Crystal record: Hf2TiSnTe2S6 (Pm)

Hf2TiSnTe2S6 was built from Hf2TiSnS8 (P2/m; itself made from SnS2 by substitution) by replacing 25% of the S by Te in an ordered pattern.

r2SCAN+D3(BJ): meta-GGA DFT (VASP), gave the structure
rev-vdW-DF2: plane-wave DFT (VASP), relaxed for itself
SOGGA: plane-wave DFT (VASP), at the r2SCAN+D3(BJ) geometry

Computing times, on virtual CPUs of a shared Intel Xeon server
Method | k-points | One run
r2SCAN+D3(BJ) (VASP) | 4×8×4 | not given
r2SCAN+D3(BJ) (GPAW) | 4×8×4 | 5.1 min on 8 CPUs
rev-vdW-DF2 (VASP) | 4×8×4 | not given
SOGGA (VASP) | 4×8×4 | not given
HSE06+D3(BJ) (VASP) | 2×5×2 | not given
HSEsol (VASP) | 2×5×2 | not given
One run is the wall time to compute the 12-atom cell from scratch, at fixed geometry with those k-points, plus any analysis of its bands, orbitals and charges, which differs between methods.

The formation energy's elemental references include the S8 molecule. SOGGA is a GGA for solids, which keeps the gradient expansion to second order. The density of states is a broadened average over interpolated bands, and can be 20% or more from the value at the Fermi level itself.

Property | r2SCAN+D3(BJ) | rev-vdW-DF2 | SOGGA
Formation energy (eV/atom) | −1.261 | −1.147 | n/a
Volume per atom (Å³) | 24.47 | 24.26 | n/a
Density of states within 0.4 eV of E_F (states/eV per atom) | 0.19 | 0.24 | 0.24

It has no band gap in r2SCAN+D3(BJ).

Its r2SCAN+D3(BJ) energy of mixing from Hf2TiSnS8 and Hf2TiSnTe8 in the P2/m structure is +5 meV/atom.

The crystal is monoclinic (Pm). Its primitive cell in extended XYZ format, in Å:
12
Lattice="8.9003 0 -0.0325 0 3.6271 0 -0.2194 0 9.0983" pbc="T T T"
S 4.825 1.814 6.739
S 3.966 1.814 2.406
S 6.145 0 0.403
S 0.471 1.814 1.935
S 8.31 1.814 7.119
S 1.763 0 4.763
Te 6.67 0 4.131
Te 2.319 0 8.472
Ti 4.551 1.814 0.035
Sn -0.026 1.814 4.524
Hf 6.553 0 7.119
Hf 2.198 0 2.217